Relaxed structures: Cd2SeTe

In Cd2SeTe, one Se atom in 8 was replaced by P, Cl or As. All runs used one cell of 32 atoms, in which the atoms and the lattice relaxed.

P substituting for Se in Cd2SeTe (P-4m2), 1 in 8, relaxed in PBE (VASP):
{"group": "I-42m", "cell": {"a": 12.759, "c": 12.815}, "sites": [["Cd", "8i", 0.1171, 0.1171, 0.609], ["Cd", "8i", 0.1254, 0.1254, 0.1173], ["Cd", "16j", 0.125, 0.3734, 0.3836], ["P", "2b", 0, 0, 0.5], ["Se", "2a", 0, 0, 0], ["Se", "4c", 0, 0.5, 0], ["Se", "8i", 0.2489, 0.2489, 0.5018], ["Te", "16j", 0.0021, 0.2492, 0.7496]]}

Cl substituting for Se in Cd2SeTe (P-4m2), 1 in 8, relaxed in PBE (VASP):
{"group": "I-42m", "cell": {"a": 12.932, "c": 12.777}, "sites": [["Cd", "8i", 0.1239, 0.1239, 0.6161], ["Cd", "8i", 0.1351, 0.1351, 0.1234], ["Cd", "16j", 0.1224, 0.3743, 0.3843], ["Cl", "2a", 0, 0, 0], ["Se", "2b", 0, 0, 0.5], ["Se", "4c", 0, 0.5, 0], ["Se", "8i", 0.2478, 0.2478, 0.4978], ["Te", "16j", 0.0023, 0.2505, 0.7513]]}
